Relaxed structures: Sn5Ge5Si6

One point defect at a time was put into Sn5Ge5Si6: Si vacancy (site 3 of 6); Ge vacancy (site 3 of 5); Sn interstitial. The perfect cell has 48 atoms. Its lattice was held, and the atoms relaxed.

A neutral Si vacancy (site 3 of 6) in Sn5Ge5Si6 (P3m1), 48-atom cell, relaxed in r2SCAN:
{"group": "P31m", "cell": {"a": 7.136, "c": 27.513}, "sites": [["Ge", "1a", 0, 0, 0.4803], ["Ge", "1a", 0, 0, 0.887], ["Ge", "2b", "1/3", "2/3", 0.486], ["Ge", "2b", "1/3", "2/3", 0.8884], ["Ge", "3c", 0, 0.6648, 0.8582], ["Ge", "3c", 0, 0.6673, 0.0039], ["Ge", "3c", 0, 0.6733, 0.5134], ["Si", "1a", 0, 0, 0.1363], ["Si", "1a", 0, 0, 0.9759], ["Si", "2b", "1/3", "2/3", 0.1356], ["Si", "2b", "1/3", "2/3", 0.7452], ["Si", "2b", "1/3", "2/3", 0.9769], ["Si", "3c", 0, 0.6514, 0.7693], ["Si", "3c", 0, 0.664, 0.3517], ["Si", "3c", 0, 0.6654, 0.2659], ["Sn", "1a", 0, 0, 0.2313], ["Sn", "1a", 0, 0, 0.3842], ["Sn", "1a", 0, 0, 0.7304], ["Sn", "2b", "1/3", "2/3", 0.2304], ["Sn", "2b", "1/3", "2/3", 0.388], ["Sn", "2b", "1/3", "2/3", 0.6496], ["Sn", "3c", 0, 0.6673, 0.1013], ["Sn", "3c", 0, 0.7462, 0.6106]]}

A neutral Si vacancy (site 3 of 6) in Sn5Ge5Si6 (P3m1), 48-atom cell, relaxed in PBEsol:
{"group": "P31m", "cell": {"a": 7.112, "c": 27.43}, "sites": [["Ge", "1a", 0, 0, 0.1135], ["Ge", "1a", 0, 0, 0.519], ["Ge", "2b", "1/3", "2/3", 0.1127], ["Ge", "2b", "1/3", "2/3", 0.5128], ["Ge", "3c", 0, 0.3263, 0.4858], ["Ge", "3c", 0, 0.3329, 0.9969], ["Ge", "3c", 0, 0.334, 0.1422], ["Si", "1a", 0, 0, 0.0243], ["Si", "1a", 0, 0, 0.8639], ["Si", "2b", "1/3", "2/3", 0.0236], ["Si", "2b", "1/3", "2/3", 0.2544], ["Si", "2b", "1/3", "2/3", 0.8647], ["Si", "3c", 0, 0.3348, 0.7339], ["Si", "3c", 0, 0.3365, 0.6478], ["Si", "3c", 0, 0.3473, 0.2315], ["Sn", "1a", 0, 0, 0.2717], ["Sn", "1a", 0, 0, 0.6154], ["Sn", "1a", 0, 0, 0.7687], ["Sn", "2b", "1/3", "2/3", 0.3498], ["Sn", "2b", "1/3", "2/3", 0.6111], ["Sn", "2b", "1/3", "2/3", 0.7697], ["Sn", "3c", 0, 0.2527, 0.3883], ["Sn", "3c", 0, 0.3327, 0.8993]]}

A neutral Ge vacancy (site 3 of 5) in Sn5Ge5Si6 (P3m1), 48-atom cell, relaxed in r2SCAN:
{"group": "P31m", "cell": {"a": 7.136, "c": 27.513}, "sites": [["Ge", "1a", 0, 0, 0.0077], ["Ge", "1a", 0, 0, 0.8644], ["Ge", "2b", "1/3", "2/3", 0.0083], ["Ge", "2b", "1/3", "2/3", 0.5147], ["Ge", "2b", "1/3", "2/3", 0.8612], ["Ge", "3c", 0, 0.3347, 0.8921], ["Ge", "3c", 0, 0.3364, 0.4883], ["Si", "1a", 0, 0, 0.2703], ["Si", "1a", 0, 0, 0.3561], ["Si", "1a", 0, 0, 0.7765], ["Si", "2b", "1/3", "2/3", 0.2698], ["Si", "2b", "1/3", "2/3", 0.3554], ["Si", "2b", "1/3", "2/3", 0.7716], ["Si", "3c", 0, 0.3278, 0.7475], ["Si", "3c", 0, 0.3328, 0.1399], ["Si", "3c", 0, 0.3344, 0.9807], ["Sn", "1a", 0, 0, 0.1051], ["Sn", "1a", 0, 0, 0.5328], ["Sn", "2b", "1/3", "2/3", 0.1056], ["Sn", "2b", "1/3", "2/3", 0.6119], ["Sn", "3c", 0, 0.255, 0.652], ["Sn", "3c", 0, 0.3328, 0.2348], ["Sn", "3c", 0, 0.3342, 0.3911]]}

A neutral Ge vacancy (site 3 of 5) in Sn5Ge5Si6 (P3m1), 48-atom cell, relaxed in PBEsol:
{"group": "P31m", "cell": {"a": 7.112, "c": 27.43}, "sites": [["Ge", "1a", 0, 0, 0.1357], ["Ge", "1a", 0, 0, 0.9934], ["Ge", "2b", "1/3", "2/3", 0.1392], ["Ge", "2b", "1/3", "2/3", 0.4845], ["Ge", "2b", "1/3", "2/3", 0.9927], ["Ge", "3c", 0, 0.6651, 0.1088], ["Ge", "3c", 0, 0.6671, 0.5105], ["Si", "1a", 0, 0, 0.224], ["Si", "1a", 0, 0, 0.6441], ["Si", "1a", 0, 0, 0.7297], ["Si", "2b", "1/3", "2/3", 0.229], ["Si", "2b", "1/3", "2/3", 0.6442], ["Si", "2b", "1/3", "2/3", 0.7299], ["Si", "3c", 0, 0.6656, 0.0199], ["Si", "3c", 0, 0.6672, 0.8606], ["Si", "3c", 0, 0.6718, 0.2525], ["Sn", "1a", 0, 0, 0.463], ["Sn", "1a", 0, 0, 0.8959], ["Sn", "2b", "1/3", "2/3", 0.3873], ["Sn", "2b", "1/3", "2/3", 0.8953], ["Sn", "3c", 0, 0.6665, 0.6078], ["Sn", "3c", 0, 0.667, 0.7657], ["Sn", "3c", 0, 0.7469, 0.3479]]}

A neutral Sn interstitial in Sn5Ge5Si6 (P3m1), 48-atom cell, relaxed in r2SCAN:
49
Lattice="6.1799 -3.5679 0 0 -7.1359 0 0 0 -27.513" pbc="T T T"
Si 4.147 -9.392 -26.939
Si 2.099 -5.824 -26.94
Si 0.032 -2.246 -26.939
Ge 4.138 -9.389 -24.518
Ge 2.093 -5.822 -24.52
Ge 0.026 -2.241 -24.518
Ge 0.026 -4.628 -23.78
Ge 2.084 -8.195 -23.695
Ge 4.144 -4.627 -23.701
Si 0.029 -4.631 -21.384
Si 4.134 -4.628 -21.26
Si 2.079 -8.187 -21.249
Si 4.172 -9.366 -20.62
Si 2.055 -5.793 -20.581
Si 0.009 -2.284 -20.625
Sn 4.6 -9.145 -18.022
Sn 1.583 -5.489 -17.988
Sn 0.021 -2.749 -18.029
Sn 2.02 -8.156 -16.966
Sn 4.093 -4.564 -16.79
Sn 4.814 -7.395 -15.469
Ge 0.124 -6.194 -14.932
Ge 1.396 -3.881 -14.941
Sn 2.134 -8.247 -14.042
Ge 4.213 -4.664 -14.028
Ge 4.403 -9.472 -13.215
Ge 6.16 -6.015 -13.21
Ge 2.103 -5.682 -13.203
Sn 4.238 -9.405 -10.571
Sn 2.09 -5.796 -10.557
Sn 0.053 -2.314 -10.567
Si 2.132 -8.218 -9.7
Si 4.188 -4.651 -9.636
Si 0.06 -4.645 -9.537
Si 2.119 -8.214 -7.334
Si 4.176 -4.649 -7.286
Si 0.058 -4.648 -7.211
Sn 4.156 -9.406 -6.331
Sn 2.128 -5.852 -6.327
Sn 0.065 -2.248 -6.331
Si 4.156 -9.396 -3.74
Si 2.109 -5.835 -3.738
Si 0.048 -2.253 -3.74
Sn 2.103 -8.207 -2.8
Sn 0.043 -4.638 -2.82
Sn 4.164 -4.638 -2.811
Ge 2.093 -8.2 -0.154
Ge 0.034 -4.632 -0.155
Ge 4.154 -4.632 -0.161

A neutral Sn interstitial in Sn5Ge5Si6 (P3m1), 48-atom cell, relaxed in PBEsol:
49
Lattice="6.1591 -3.5559 0 0 -7.1119 0 0 0 -27.4296" pbc="T T T"
Si 2.102 -5.805 -26.854
Si 4.145 -9.363 -26.847
Si 0.042 -2.242 -26.846
Ge 4.141 -9.364 -24.425
Ge 2.103 -5.808 -24.434
Ge 0.042 -2.24 -24.425
Ge 0.046 -4.622 -23.694
Ge 2.095 -8.171 -23.607
Ge 4.145 -4.621 -23.611
Si 0.049 -4.624 -21.297
Si 2.096 -8.168 -21.162
Si 4.144 -4.625 -21.172
Si 4.176 -9.35 -20.559
Si 0.04 -2.282 -20.557
Si 2.07 -5.785 -20.509
Sn 4.631 -9.103 -17.976
Sn 0.009 -2.8 -17.972
Sn 1.63 -5.515 -17.898
Sn 2.038 -8.201 -16.86
Sn 4.149 -4.554 -16.693
Sn 4.721 -7.381 -15.337
Ge 1.443 -3.868 -15.192
Ge 0.157 -6.232 -15.132
Sn 2.064 -8.25 -13.895
Ge 4.199 -4.621 -13.922
Ge 4.49 -9.357 -13.201
Ge 6.088 -6.158 -13.169
Ge 1.989 -5.599 -13.231
Sn 4.197 -9.33 -10.556
Sn 2.031 -5.736 -10.57
Sn 0.014 -2.28 -10.533
Si 2.09 -8.148 -9.693
Si 4.125 -4.601 -9.629
Si 0.027 -4.599 -9.484
Si 2.095 -8.165 -7.33
Si 4.141 -4.615 -7.28
Si 0.043 -4.618 -7.168
Sn 4.118 -9.361 -6.307
Sn 2.113 -5.822 -6.297
Sn 0.05 -2.216 -6.312
Si 4.132 -9.356 -3.722
Si 2.097 -5.808 -3.714
Si 0.042 -2.232 -3.727
Sn 2.089 -8.172 -2.771
Sn 0.036 -4.611 -2.801
Sn 4.146 -4.612 -2.785
Ge 2.096 -8.175 -0.132
Ge 0.042 -4.617 -0.139
Ge 4.15 -4.617 -0.141
